Sn2Ge5Pb (R3m)

This crystal was built from Sn2Ge5Si (R3m; itself made from Ge by substitution) by replacing Si by Pb.

Method
The geometry is from PBEsol (our DFT code, 420 eV cutoff) under symmetry constraints. Values from the hybrid HSE06 (our DFT code), the machine-learned potential PET-MAD-S 1.6 and the hybrid HSE03 (our DFT code) follow a separate relaxation.

Computing times, on virtual CPUs of a shared AMD EPYC server
Method | k-points | One run
PBEsol (our DFT code) | 10×10×10 | 2.4 min on 1 CPU
MS-B86bl (VASP) | 10×10×10 | not given
r2SCAN (our DFT code) | 10×10×10 | 2.3 min on 1 CPU
HSE06 (our DFT code) | 8×8×8 | 60 s on 16 CPUs
HSE03 (our DFT code) | 8×8×8 | 55 s on 16 CPUs
PET-MAD-S 1.6 | n/a | under 1 s on 1 CPU
One run is the wall time to compute the 8-atom cell from scratch, at fixed geometry with those k-points, plus any analysis of its bands, orbitals and charges, which differs between methods.

HSE06 tends to make a metal's bands too wide and its moments too large, so a GGA is often nearer to measurement. HSE03 tends to make a metal's bands too wide and its moments too large, so a GGA is often nearer to measurement. HSE03 is the screened hybrid HSE with about the range that was first printed for it, which is shorter than HSE06's. The density of states is a broadened average over interpolated bands, and can be 20% or more from the value at the Fermi level itself.

Properties
Property | PBEsol | HSE06 | PET-MAD-S 1.6 | HSE03
Formation energy (eV/atom) | 0.145 | 0.157 | 0.136 | n/a
Volume per atom (Å³) | 27.95 | 28.11 | 28.42 | 28.30
Bulk modulus (GPa) | 50 | n/a | 49 | n/a
Density of states at E_F (states/eV per atom) | 0.15 | 0.07 | n/a | 0.08
Shear modulus (GPa) | 26 | n/a | 23 | n/a
Debye temperature from elasticity (K) | 227 | n/a | 217 | n/a

It has no band gap in PBEsol, and the states at the Fermi level are mainly Ge p and Sn p. It has none in HSE06 or HSE03 either.

Stability
At 0 K, PBEsol finds no imaginary vibration at the zone centre. In PBEsol it is unstable against its elements.

Structure
{"space_group": "R3m (No. 160, hexagonal axes)", "abc_angstrom": [4.27, 4.27, 42.482], "angles": [90, 90, 120], "sites": [["Pb", "3a", 0, 0, 0.1821], ["Ge", "3a", 0, 0, 0.0075], ["Ge", "3a", 0, 0, 0.6912], ["Ge", "3a", 0, 0, 0.7495], ["Ge", "3a", 0, 0, 0.4333], ["Ge", "3a", 0, 0, 0.4912], ["Sn", "3a", 0, 0, 0.2499], ["Sn", "3a", 0, 0, 0.9452]]}